Relaxed structures from a DFT study of N on O's site in Al2O3 (R-3c); N relaxed off the site, like an interstitial beside a vacancy

They can include metastable forms, forms that only their symmetry keeps from distorting, and reference structures, such as a clean host or a free molecule. Many lattices were held, and may come from another functional.

A supercell with the defect (32 Al, 1 N and 47 O atoms, charge +5), relaxed in r2SCAN:
80
Lattice="-4.7539 -8.2341 0 -9.5079 0 0 -4.7539 -2.7447 -8.6536" pbc="T T T"
Al -14.258 -8.223 -8.411
Al -9.478 -8.18 -8.38
Al -11.864 -4.178 -8.381
Al -7.212 -4.103 -8.393
Al -4.761 -2.739 -8.273
O -13.376 -9.62 -7.588
O -8.581 -9.595 -7.59
O -11.133 -8.368 -7.578
O -15.919 -8.287 -7.615
O -13.519 -6.744 -7.583
O -6.214 -5.432 -7.586
O -13.524 -4.224 -7.6
O -11.211 -2.641 -7.565
O -6.434 -2.63 -7.617
O -8.775 -6.735 -7.528
O -10.967 -5.51 -7.526
O -8.81 -4.223 -7.529
Al -11.874 -6.901 -6.724
Al -7.114 -6.791 -6.728
Al -9.563 -2.75 -6.721
Al -16.6 -9.463 -6.398
Al -11.98 -9.653 -6.334
Al -14.2 -5.497 -6.331
Al -9.525 -5.499 -6.127
O -5.485 -3.81 -5.451
O -10.241 -9.909 -5.367
O -15.061 -9.722 -5.443
O -12.598 -8.153 -5.438
O -7.874 -8.157 -5.415
O -10.428 -6.919 -5.373
O -15.181 -6.803 -5.443
O -12.627 -5.568 -5.402
O -7.844 -5.571 -5.378
O -10.308 -4.003 -5.374
O -8.09 -2.745 -5.408
N -4.788 -2.742 -5.406
Al -14.279 -8.224 -4.689
Al -9.446 -8.225 -4.486
Al -7.225 -4.069 -4.482
Al -11.846 -4.26 -4.418
Al -11.869 -6.931 -4.088
Al -7.12 -6.821 -4.093
Al -9.563 -2.738 -4.096
O -6.213 -8.212 -3.291
O -13.528 -6.985 -3.287
O -11.209 -2.846 -3.251
O -8.811 -1.263 -3.288
O -10.967 -8.291 -3.231
O -8.764 -6.977 -3.233
O -11.165 -5.434 -3.2
O -6.379 -5.352 -3.239
O -8.622 -4.102 -3.229
O -3.826 -4.127 -3.227
O -6.433 -2.857 -3.198
O -4.015 -1.264 -3.217
Al -4.759 -2.749 -2.544
Al -9.503 -5.5 -2.406
Al -4.724 -5.542 -2.436
Al -7.212 -1.386 -2.423
Al -2.355 -1.31 -2.436
Al -14.271 -8.233 -2.148
Al -9.497 -8.191 -1.898
Al -11.857 -4.154 -1.869
Al -7.189 -4.124 -1.897
O -5.439 -4.128 -1.157
O -3.223 -2.648 -1.151
O -7.855 -8.366 -1.087
O -10.235 -6.755 -1.079
O -12.838 -5.489 -1.081
O -8.056 -5.489 -1.082
O -10.235 -4.225 -1.084
O -7.856 -2.614 -1.076
O -5.614 -1.462 -1.145
O -12.727 -8.332 -1.013
O -5.439 -6.854 -1.005
O -10.369 -1.283 -1.018
Al -7.189 -6.854 -0.266
Al -11.857 -6.824 -0.294
Al -9.497 -2.788 -0.265
Al -4.764 -2.744 -0.015

A supercell with the defect (64 Al, 1 N and 95 O atoms, charge +5), relaxed in r2SCAN:
160
Lattice="9.5079 -5.4894 -4.3268 0 10.9788 -4.3268 9.5079 5.4894 4.3268" pbc="T T T"
Al 9.51 5.495 -8.227
Al 11.969 7.001 -6.387
Al 9.562 2.712 -6.325
Al 7.028 6.834 -6.326
O 11.149 0.133 -5.414
O 8.604 1.416 -5.413
O 6.415 2.664 -5.403
O 11.139 2.696 -5.403
O 13.5 4.227 -5.397
O 8.78 4.42 -5.447
O 6.205 5.489 -5.408
N 9.477 5.489 -5.408
O 8.78 6.558 -5.369
O 13.5 6.751 -5.419
O 6.415 8.314 -5.412
O 11.139 8.281 -5.413
O 8.604 9.562 -5.403
O 13.327 9.59 -5.419
Al 9.498 0.02 -4.574
Al 4.764 8.229 -4.572
Al 14.253 8.228 -4.567
Al 7.028 4.144 -4.49
Al 9.562 8.266 -4.491
Al 11.969 3.977 -4.429
Al 9.5 -2.672 -4.064
Al 11.882 1.323 -4.082
Al 7.126 1.378 -4.089
Al 4.717 5.508 -4.088
Al 14.274 5.488 -4.087
Al 2.441 9.578 -4.065
Al 7.138 9.603 -4.089
Al 11.909 9.613 -4.081
Al 16.576 9.568 -4.071
O 5.469 1.263 -3.251
O 7.866 2.894 -3.279
O 12.576 5.363 -3.295
O 0.75 6.979 -3.259
O 8.077 8.202 -3.273
O 12.817 8.24 -3.251
O 0.771 9.497 -3.253
O 7.867 11.097 -3.25
O 17.329 11.069 -3.273
O 10.438 -4.084 -3.247
O 7.866 -2.895 -3.21
O 10.241 -1.245 -3.241
O 8.052 0 -3.244
O 12.809 0 -3.244
O 10.241 1.244 -3.248
O 14.979 1.256 -3.234
O 12.615 2.805 -3.196
O 3.105 2.869 -3.237
O 5.65 4.136 -3.225
O 10.438 4.083 -3.241
O 15.186 4.104 -3.247
O 3.099 5.383 -3.244
O 7.821 5.398 -3.216
O 5.461 6.977 -3.245
O 10.279 6.97 -3.236
O 14.99 6.975 -3.246
O 3.309 8.227 -3.238
O 17.585 8.265 -3.216
O 5.483 9.493 -3.243
O 10.258 9.489 -3.23
O 14.969 9.491 -3.244
O 3.068 11.105 -3.194
O 12.607 11.085 -3.245
O 10.436 12.336 -3.237
Al 9.51 5.483 -2.589
Al 7.126 -1.379 -2.4
Al 11.882 -1.324 -2.407
Al 4.738 2.742 -2.407
Al 9.5 2.671 -2.425
Al 14.286 2.728 -2.387
Al 2.401 6.854 -2.408
Al 7.068 6.9 -2.418
Al 11.949 6.889 -2.424
Al 16.645 6.864 -2.4
Al 4.766 10.979 -2.402
Al 9.51 10.985 -2.402
Al 14.225 10.959 -2.401
Al 4.768 0.001 -1.925
Al 9.498 -0.021 -1.915
Al 14.245 -0.004 -1.922
Al 11.914 4.046 -1.868
Al 2.387 4.142 -1.927
Al 7.059 4.125 -1.899
Al 16.633 4.128 -1.922
Al 4.745 8.239 -1.922
Al 14.272 8.238 -1.916
Al 9.547 8.29 -1.896
Al 7.13 12.342 -1.925
Al 11.888 12.335 -1.921
O 8.816 4.139 -1.211
O 11.029 5.555 -1.203
O 8.692 6.766 -1.203
O 3.81 -1.344 -1.071
O 6.413 -0.127 -1.082
O 11.149 -0.134 -1.075
O 15.91 -0.133 -1.105
O 4.03 1.477 -1.087
O 8.771 1.511 -1.088
O 13.538 1.48 -1.074
O 6.217 2.74 -1.082
O 10.944 2.727 -1.059
O 15.725 2.749 -1.08
O 1.436 2.761 -1.103
O 4.03 4.008 -1.088
O 13.538 4.011 -1.076
O 18.278 3.977 -1.074
O 6.402 5.622 -1.057
O 15.92 5.615 -1.081
O 13.318 6.833 -1.091
O 3.819 6.877 -1.07
O 6.433 8.115 -1.084
O 11.172 8.108 -1.062
O 8.773 9.715 -1.079
O 13.532 9.715 -1.076
O 6.195 10.978 -1.081
O 10.955 10.978 -1.081
O 8.773 12.242 -1.083
O 13.532 12.242 -1.086
O 6.433 13.842 -1.078
O 11.172 13.849 -1.1
O 1.521 -0.067 -0.959
O 18.324 1.35 -0.951
O 8.692 15.191 -0.959
Al 2.406 1.443 -0.294
Al 16.567 1.363 -0.263
Al 9.547 13.666 -0.266
Al 11.895 1.347 -0.235
Al 7.125 1.36 -0.24
Al 4.737 5.492 -0.24
Al 14.276 5.488 -0.237
Al 7.13 9.615 -0.237
Al 11.888 9.621 -0.241
Al 9.508 5.489 -0.116
Al 14.246 2.746 0.245
Al 4.778 2.76 0.225
Al 9.51 10.971 0.24
Al 9.535 2.691 0.258
Al 7.075 6.862 0.259
Al 11.914 6.909 0.255
O 3.107 2.684 1.034
O 5.678 1.384 1.085
O 15.158 1.352 1.063
O 12.613 2.619 1.075
O 7.886 2.68 1.081
O 5.471 4.232 1.072
O 10.237 4.226 1.081
O 14.977 4.225 1.089
O 8.052 5.489 1.082
O 12.751 5.489 1.082
O 10.237 6.752 1.084
O 7.886 8.298 1.084
O 10.436 9.62 1.075
O 7.867 10.86 1.088
Al 7.075 4.115 1.906
Al 11.914 4.069 1.909
Al 9.535 8.287 1.906
Al 9.508 5.489 2.281

A supercell with the defect (32 Al, 1 N and 47 O atoms, charge +5), relaxed in HSE06:
80
Lattice="-4.7509 -8.2288 0 -9.5018 0 0 -4.7509 -2.7429 -8.6486" pbc="T T T"
Al -14.24 -8.219 -8.405
Al -9.463 -8.176 -8.372
Al -11.849 -4.177 -8.373
Al -7.199 -4.101 -8.386
Al -4.75 -2.738 -8.27
O -13.36 -9.616 -7.583
O -8.566 -9.591 -7.586
O -11.118 -8.365 -7.573
O -15.901 -8.28 -7.612
O -13.501 -6.742 -7.579
O -6.201 -5.429 -7.582
O -13.508 -4.222 -7.596
O -11.197 -2.64 -7.558
O -6.422 -2.629 -7.615
O -8.762 -6.732 -7.521
O -10.952 -5.507 -7.519
O -8.796 -4.222 -7.522
Al -11.857 -6.899 -6.72
Al -7.102 -6.785 -6.725
Al -9.551 -2.751 -6.717
Al -16.579 -9.453 -6.397
Al -11.968 -9.648 -6.333
Al -14.181 -5.499 -6.33
Al -9.511 -5.497 -6.119
O -10.221 -9.915 -5.362
O -15.044 -9.716 -5.44
O -7.862 -8.155 -5.411
O -12.582 -8.15 -5.435
O -10.413 -6.917 -5.367
O -15.164 -6.8 -5.44
O -12.612 -5.565 -5.397
O -7.831 -5.569 -5.373
O -10.295 -4.002 -5.368
O -5.469 -3.801 -5.447
O -8.077 -2.744 -5.404
N -4.787 -2.743 -5.403
Al -14.262 -8.22 -4.689
Al -9.43 -8.218 -4.478
Al -7.217 -4.068 -4.475
Al -11.828 -4.263 -4.412
Al -11.853 -6.931 -4.083
Al -7.106 -6.817 -4.088
Al -9.551 -2.737 -4.091
O -6.201 -8.209 -3.29
O -13.512 -6.982 -3.286
O -8.797 -1.263 -3.287
O -10.952 -8.287 -3.227
O -8.749 -6.973 -3.229
O -11.151 -5.434 -3.196
O -6.367 -5.349 -3.236
O -8.61 -4.1 -3.225
O -3.815 -4.125 -3.222
O -6.421 -2.858 -3.192
O -11.196 -2.846 -3.249
O -4.006 -1.264 -3.212
Al -4.749 -2.749 -2.538
Al -9.489 -5.498 -2.403
Al -4.712 -5.539 -2.436
Al -7.199 -1.387 -2.422
Al -2.347 -1.31 -2.435
Al -14.255 -8.229 -2.147
Al -9.483 -8.188 -1.893
Al -11.843 -4.152 -1.864
Al -7.175 -4.122 -1.891
O -5.428 -4.127 -1.154
O -7.842 -8.362 -1.086
O -10.221 -6.752 -1.076
O -12.823 -5.487 -1.079
O -8.043 -5.487 -1.08
O -10.221 -4.224 -1.083
O -7.843 -2.613 -1.074
O -3.213 -2.648 -1.148
O -5.603 -1.463 -1.142
O -12.712 -8.328 -1.012
O -5.428 -6.852 -1.005
O -10.354 -1.283 -1.018
Al -7.175 -6.852 -0.268
Al -11.843 -6.822 -0.296
Al -9.483 -2.786 -0.266
Al -4.753 -2.744 -0.012

A supercell with the defect (32 Al, 1 N and 47 O atoms, charge +5), relaxed in PBEsol:
80
Lattice="-4.7727 -8.2666 0 -9.5455 0 0 -4.7727 -2.7555 -8.6721" pbc="T T T"
Al -14.307 -8.257 -8.424
Al -9.507 -8.214 -8.394
Al -11.903 -4.196 -8.396
Al -7.232 -4.121 -8.406
Al -4.772 -2.752 -8.279
O -13.42 -9.661 -7.604
O -8.606 -9.634 -7.598
O -11.17 -8.405 -7.593
O -15.976 -8.323 -7.631
O -13.564 -6.771 -7.599
O -6.227 -5.455 -7.601
O -13.568 -4.245 -7.608
O -11.249 -2.651 -7.581
O -6.454 -2.642 -7.625
O -8.803 -6.763 -7.541
O -11.001 -5.533 -7.539
O -8.837 -4.243 -7.541
Al -11.913 -6.93 -6.74
Al -7.135 -6.822 -6.744
Al -9.593 -2.763 -6.738
Al -16.661 -9.506 -6.404
Al -12.019 -9.693 -6.342
Al -14.249 -5.521 -6.34
Al -9.555 -5.522 -6.135
O -15.113 -9.764 -5.452
O -15.235 -6.831 -5.452
O -5.495 -3.823 -5.466
O -10.27 -9.952 -5.373
O -12.638 -8.186 -5.448
O -7.896 -8.187 -5.425
O -10.463 -6.948 -5.384
O -12.668 -5.597 -5.412
O -7.865 -5.596 -5.389
O -10.341 -4.017 -5.386
O -8.118 -2.757 -5.418
N -4.795 -2.754 -5.416
Al -14.327 -8.258 -4.702
Al -9.477 -8.258 -4.498
Al -7.246 -4.087 -4.495
Al -11.888 -4.273 -4.433
Al -11.908 -6.957 -4.093
Al -7.141 -6.85 -4.098
Al -9.593 -2.75 -4.1
O -6.228 -8.246 -3.299
O -13.575 -7.014 -3.295
O -11.247 -2.86 -3.255
O -8.838 -1.267 -3.297
O -11 -8.325 -3.237
O -8.791 -7.007 -3.239
O -11.204 -5.455 -3.206
O -6.397 -5.371 -3.246
O -8.647 -4.118 -3.234
O -3.833 -4.145 -3.239
O -6.452 -2.87 -3.211
O -4.022 -1.267 -3.229
Al -4.77 -2.76 -2.558
Al -4.735 -5.564 -2.443
Al -9.534 -5.522 -2.413
Al -7.232 -1.392 -2.431
Al -2.356 -1.317 -2.442
Al -14.32 -8.266 -2.148
Al -9.526 -8.225 -1.898
Al -11.896 -4.172 -1.869
Al -7.209 -4.141 -1.897
O -5.452 -4.148 -1.16
O -3.227 -2.659 -1.153
O -7.876 -8.403 -1.088
O -10.267 -6.781 -1.08
O -12.885 -5.513 -1.082
O -8.082 -5.513 -1.083
O -10.266 -4.246 -1.085
O -7.878 -2.624 -1.078
O -5.63 -1.469 -1.148
O -12.768 -8.369 -1.014
O -5.452 -6.882 -1.004
O -10.403 -1.289 -1.017
Al -11.896 -6.853 -0.295
Al -7.209 -6.883 -0.268
Al -9.525 -2.799 -0.267
Al -4.774 -2.757 -0.017
